Relaxed structures: Tl3CoCl5

One point defect at a time was put into Tl3CoCl5: Cl vacancy (4-fold site); Tl vacancy (10-fold site); Tl interstitial. The perfect cell has 36 atoms. Its lattice was held, and the atoms relaxed.

Tl3CoCl5 (I4/mcm), spin-polarized, relaxed in r2SCAN:
{"group": "I4/mcm", "cell": {"a": 8.382, "c": 14.493}, "sites": [["Cl", "4c", 0, 0, 0], ["Cl", "16l", 0.1508, 0.3492, 0.3447], ["Co", "4b", 0, 0.5, 0.25], ["Tl", "4a", 0, 0, 0.25], ["Tl", "8h", 0.1601, 0.3399, 0]]}

Tl3CoCl5 (started in I4/mcm), spin-polarized, relaxed in PBEsol (doubtful: it relaxed to a cell whose proportions differ from the given one's by over 8%):
{"group": "Fmmm", "cell": {"a": 11.639, "b": 11.639, "c": 14.197}, "sites": [["Cl", "8e", 0.25, 0.25, 0], ["Cl", "16m", 0, 0.1511, 0.1551], ["Cl", "16n", 0.151, 0, 0.345], ["Co", "8i", 0, 0, 0.25], ["Tl", "8f", 0.25, 0.25, 0.25], ["Tl", "8g", 0.1585, 0, 0], ["Tl", "8h", 0, 0.1586, 0.5]]}

A neutral Cl vacancy (4-fold site) in Tl3CoCl5 (I4/mcm), 36-atom cell, spin-polarized, relaxed in r2SCAN:
{"group": "C2/m", "cell": {"a": 11.853, "b": 14.493, "c": 11.853, "beta": 90.0}, "sites": [["Cl", "2b", 0, 0.5, 0], ["Cl", "2c", 0, 0, 0.5], ["Cl", "2d", 0, 0.5, 0.5], ["Cl", "8j", 0.0966, 0.1531, 0.7615], ["Cl", "8j", 0.1001, 0.3484, 0.2495], ["Cl", "8j", 0.239, 0.1508, 0.0963], ["Cl", "8j", 0.2493, 0.1549, 0.3975], ["Co", "8j", 0.2472, 0.2492, 0.7558], ["Tl", "4g", 0, 0.274, 0], ["Tl", "4h", 0, 0.2631, 0.5], ["Tl", "4i", 0.0922, 0, 0.2678], ["Tl", "4i", 0.0962, 0.5, 0.7444], ["Tl", "4i", 0.2378, 0.5, 0.0945], ["Tl", "4i", 0.2492, 0, 0.5921]]}

A neutral Cl vacancy (4-fold site) in Tl3CoCl5 (I4/mcm), 36-atom cell, spin-polarized, relaxed in PBEsol (doubtful: it relaxed to a cell whose proportions differ from the given one's by over 8%):
{"group": "C2/m", "cell": {"a": 11.639, "b": 14.197, "c": 11.639, "beta": 90.0}, "sites": [["Cl", "2b", 0, 0.5, 0], ["Cl", "2c", 0, 0, 0.5], ["Cl", "2d", 0, 0.5, 0.5], ["Cl", "8j", 0.0985, 0.1531, 0.7625], ["Cl", "8j", 0.1007, 0.3496, 0.2501], ["Cl", "8j", 0.239, 0.1499, 0.0966], ["Cl", "8j", 0.2495, 0.1546, 0.397], ["Co", "8j", 0.2495, 0.2498, 0.7561], ["Tl", "4g", 0, 0.2745, 0], ["Tl", "4h", 0, 0.2648, 0.5], ["Tl", "4i", 0.0919, 0, 0.2668], ["Tl", "4i", 0.0984, 0.5, 0.7453], ["Tl", "4i", 0.2391, 0.5, 0.0968], ["Tl", "4i", 0.2483, 0, 0.5933]]}

A neutral Tl vacancy (10-fold site) in Tl3CoCl5 (I4/mcm), 36-atom cell, spin-polarized, relaxed in r2SCAN:
{"group": "C222", "cell": {"a": 11.853, "b": 14.493, "c": 11.853}, "sites": [["Cl", "4g", 0, 0.2716, 0], ["Cl", "4h", 0, 0.2639, 0.5], ["Cl", "8l", 0.0989, 0.0993, 0.7382], ["Cl", "8l", 0.1058, 0.4086, 0.7487], ["Cl", "8l", 0.2417, 0.095, 0.3984], ["Cl", "8l", 0.2476, 0.0959, 0.1028], ["Co", "8l", 0.2417, 0, 0.7512], ["Tl", "2b", 0, 0.5, 0], ["Tl", "2c", 0, 0.5, 0.5], ["Tl", "2d", 0, 0, 0.5], ["Tl", "4k", 0.25, 0.25, 0.5876], ["Tl", "4k", 0.25, 0.25, 0.9117], ["Tl", "8l", 0.0888, 0.2534, 0.2448]]}

A neutral Tl vacancy (10-fold site) in Tl3CoCl5 (I4/mcm), 36-atom cell, spin-polarized, relaxed in PBEsol (doubtful: it relaxed to a cell whose proportions differ from the given one's by over 8%):
{"group": "C222", "cell": {"a": 11.639, "b": 14.197, "c": 11.639}, "sites": [["Cl", "4g", 0, 0.271, 0], ["Cl", "4h", 0, 0.2653, 0.5], ["Cl", "8l", 0.0982, 0.0992, 0.7367], ["Cl", "8l", 0.1048, 0.4086, 0.7486], ["Cl", "8l", 0.2411, 0.0948, 0.3989], ["Cl", "8l", 0.2482, 0.0961, 0.1018], ["Co", "8l", 0.2419, 0.0001, 0.7516], ["Tl", "2b", 0, 0.5, 0], ["Tl", "2c", 0, 0.5, 0.5], ["Tl", "2d", 0, 0, 0.5], ["Tl", "4k", 0.25, 0.25, 0.5884], ["Tl", "4k", 0.25, 0.25, 0.9099], ["Tl", "8l", 0.0901, 0.2534, 0.2453]]}

A neutral Tl interstitial in Tl3CoCl5 (I4/mcm), 36-atom cell, spin-polarized, relaxed in r2SCAN:
37
Lattice="-4.1908 4.1908 -7.2463 4.1908 -4.1908 -7.2463 -8.3817 -8.3817 0" pbc="T T T"
Cl -0.825 -2.604 -12.444
Cl -6.789 -5.286 -12.267
Tl -3.6 -3.776 -12.321
Co -8.237 -4.151 -10.92
Co 0.014 -4.096 -10.915
Co -4.177 -0.139 -10.927
Tl -0.023 -0.072 -10.596
Cl -9.447 -5.498 -9.553
Cl -1.376 -5.259 -9.554
Tl -4.626 -4.659 -9.556
Cl 1.328 -2.881 -9.481
Cl -3.036 -1.564 -9.547
Cl -5.643 -7.488 -9.379
Cl -7.111 -2.837 -9.433
Tl 1.522 -5.316 -7.519
Tl -9.73 -2.9 -7.379
Tl -2.792 1.306 -7.402
Tl -2.811 -7.179 -7.341
Tl -5.348 -1.357 -7.254
Tl -5.441 -9.797 -7.172
Tl -1.257 -2.864 -7.164
Cl 0.05 -0.087 -7.224
Tl -7.249 -5.686 -7.073
Cl -4.218 -4.133 -6.813
Cl -5.391 -7.194 -5.071
Cl -9.689 -5.483 -5.115
Cl -1.289 -5.508 -5.135
Cl -7.268 -2.825 -5.071
Cl 1.382 -3.132 -5.036
Cl -2.908 -1.225 -5.021
Co -8.434 -4.201 -3.702
Tl -4.197 -4.15 -3.67
Tl -8.352 -8.381 -3.618
Cl -7.104 -5.468 -2.368
Cl -1.189 -2.999 -2.319
Cl -4.236 -4.131 -0.551
Cl -8.289 -8.427 -0.398

A neutral Tl interstitial in Tl3CoCl5 (I4/mcm), 36-atom cell, spin-polarized, relaxed in PBEsol (doubtful: it relaxed to a cell whose proportions differ from the given one's by over 8%):
37
Lattice="-4.1152 4.1152 -7.0983 4.1152 -4.1152 -7.0983 -8.2303 -8.2303 0" pbc="T T T"
Cl -0.776 -2.524 -12.202
Cl -6.662 -5.148 -12.057
Tl -3.487 -3.734 -12.063
Co -8.057 -4.06 -10.694
Co 0.028 -3.995 -10.712
Co -4.102 -0.165 -10.707
Tl -0.081 -0.074 -10.288
Cl -9.264 -5.373 -9.361
Cl -1.334 -5.135 -9.369
Tl -4.558 -4.598 -9.364
Cl 1.281 -2.821 -9.275
Cl -3.004 -1.541 -9.318
Cl -5.559 -7.386 -9.187
Cl -6.979 -2.773 -9.217
Tl 1.458 -5.235 -7.373
Tl -2.751 1.28 -7.301
Tl -2.783 -7.045 -7.211
Tl -9.546 -2.856 -7.217
Tl -5.252 -1.306 -7.089
Cl 0.051 -0.08 -7.066
Tl -5.323 -9.623 -6.986
Tl -1.224 -2.836 -7.012
Tl -7.104 -5.544 -6.929
Cl -4.129 -4.043 -6.658
Cl -1.245 -5.43 -5.052
Cl -5.287 -7.061 -4.971
Cl -9.519 -5.376 -5.039
Cl -7.151 -2.806 -4.958
Cl 1.343 -3.081 -4.928
Cl -2.858 -1.185 -4.928
Tl -8.18 -8.245 -3.565
Co -8.305 -4.159 -3.617
Tl -4.109 -4.096 -3.594
Cl -6.983 -5.367 -2.305
Cl -1.176 -2.961 -2.277
Cl -4.169 -4.053 -0.552
Cl -8.145 -8.278 -0.426
